Ti3Fe2Si3 (P63/mcm)

The starting structure is that of Ti5Si3 (P63/mcm), with the Ti on one of its sites replaced by Fe.

VASP relaxed the atoms and the lattice in PBE, with PBE PAW potentials (Si, Ti_pv, Fe_pv), a 520 eV cutoff, Gaussian smearing of 0.1 eV and 4×4×6 k-points along the computed cell's own vectors. The spins are collinear and spin–orbit coupling is left out, so no moment has an orbital part. An atom's moment is the part within a sphere round it, so the atoms' moments needn't add up to the cell's. In a test, such moments on V to Ni lay typically 0.2 to 0.4 μB from measured ordered moments. In a test, a search of spin orders like the one below ended with antiparallel spins for three in four known antiferromagnets, and with parallel ones for seven in eight ferromagnets.

Computing times, on virtual CPUs of a shared Intel Xeon server
Method | k-points | Work | Runs | Total CPU time
PBE (VASP) | 4×4×6 | 1 cell of 16 atoms, relaxed | 6 | 50 min
A total includes any relaxation, mostly from another method's geometry, and further runs for band edges, spin states, other properties or references, whose cells and meshes can differ.

The PBE formation energy is against the pure elements, each relaxed by the same method, and has no fitted corrections. In a test on known compounds, such values lay typically 0.05 eV per atom from measured enthalpies, and over 0.18 in one case of ten. It doesn't show whether the crystal is stable against other compounds.

Net spin moment of the 16-atom cell: PBE gives 0.00 μB
Formation energy: PBE gives −0.656 eV/atom
Volume: PBE gives 13.38 Å³ per atom

In PBE the state given has antiparallel spins that cancel, and no gap or one of under 0.1 eV. Its spins started with sizes of 3 μB on Fe. The crystal was first relaxed from a start with parallel spins, and two other patterns of signs were then tried at that geometry. The lower lay 50 meV per atom of Fe below the first state, so it was relaxed in its turn and is the one given. The first had parallel spins, with a net moment of 4.53 μB for this cell. An order that wasn't tried may lie lower. The relaxation kept the symmetry of the atoms and their starting spins. Any distortions of under 0.02 Å were then averaged out.

The crystal is hexagonal (P63/mcm). Its 16-atom cell in JSON:
{"lattice_angstrom": [[7.1442, 0.0, 0.0], [-3.5721, 6.1871, 0.0], [0.0, 0.0, 4.8415]], "species": ["Si", "Si", "Si", "Si", "Si", "Si", "Ti", "Ti", "Ti", "Ti", "Ti", "Ti", "Fe", "Fe", "Fe", "Fe"], "fractional": [[0.5929, 0.0, 0.25], [0.5929, 0.5929, 0.75], [0.0, 0.4071, 0.75], [0.0, 0.5929, 0.25], [0.4071, 0.4071, 0.25], [0.4071, 0.0, 0.75], [0.2367, 0.0, 0.25], [0.2367, 0.2367, 0.75], [0.0, 0.7633, 0.75], [0.0, 0.2367, 0.25], [0.7633, 0.7633, 0.25], [0.7633, 0.0, 0.75], [0.3333, 0.6667, 0.0], [0.6667, 0.3333, 0.5], [0.6667, 0.3333, 0.0], [0.3333, 0.6667, 0.5]]}

Spin moments in μB, in the same order of atoms:
PBE: 0.00 0.00 0.00 0.00 0.00 0.00 0.00 0.00 0.00 0.00 0.00 0.00 1.46 −1.46 −1.46 1.46